Ca2Ir3Rh (R-3m)

This crystal was derived from Sr2Ir3Rh (R-3m) by replacing Sr by Ca.

How was it computed?
We optimised the atoms and lattice with plane-wave r2SCAN in VASP, keeping the symmetry. For comparison we relaxed it with PBEsol (Quantum ESPRESSO), the machine-learned potential PET-MAD-S 1.6 and OFR2 (VASP).

Computing times, on virtual CPUs of a shared Intel Xeon server
Method | k-points | One run
r2SCAN (VASP) | 9×9×9 | not given
r2SCAN (GPAW) | 9×9×9 | 3.4 min on 8 CPUs
PBEsol (Quantum ESPRESSO) | 9×9×9 | not given
OFR2 (VASP) | 9×9×9 | not given
PET-MAD-S 1.6 | n/a | under 1 s on 1 CPU
PBEsol+DMFT (w2dynamics) | 8×8×8 | not given
One run is the wall time to compute the 6-atom cell from scratch, at fixed geometry with those k-points, plus any analysis of its bands, orbitals and charges, which differs between methods. DMFT's k-points and times are for primitive cells, which can have fewer atoms, and one run covers its bands and all the iterations of its loop.

OFR2 is an orbital-free form of r2SCAN, made for metals, which takes the density's Laplacian in place of the kinetic energy density. The density of states is a broadened average over interpolated bands, and can be 20% or more from the value at the Fermi level itself.

Where are the atoms?
The crystal is trigonal, R-3m (No. 166, hexagonal axes), with a = 5.292 Å, c = 13.222 Å. Its sites are Ca 6c (0, 0, 0.3758); Rh 3a (0, 0, 0); Ir 9d (0, 1/2, 1/2).

What does the calculation predict?
Property | r2SCAN | PBEsol | PET-MAD-S 1.6 | OFR2
Formation energy (eV/atom) | −0.516 | −0.404 | −0.507 | −0.461
Volume per atom (Å³) | 17.82 | 17.41 | 17.71 | 17.52
Bulk modulus (GPa) | n/a | n/a | 157 | n/a
Density of states within 0.4 eV of E_F (states/eV per atom) | 0.87 | 0.95 | n/a | 0.94

It has no band gap in r2SCAN, and the states at the Fermi level are mainly Ir d. Dynamical mean-field theory (PBEsol+DMFT in w2dynamics; U = 4.5 eV and J = 0.67 eV on Rh d) describes the paramagnet at 600 K. Such results depend on U and J. The paramagnet is a Fermi liquid. It has a mass enhancement of 1.0 and no large unscreened d moment.

What is known of its stability?
At 0 K, PET-MAD-S 1.6 finds no imaginary vibration in a supercell of 48 atoms.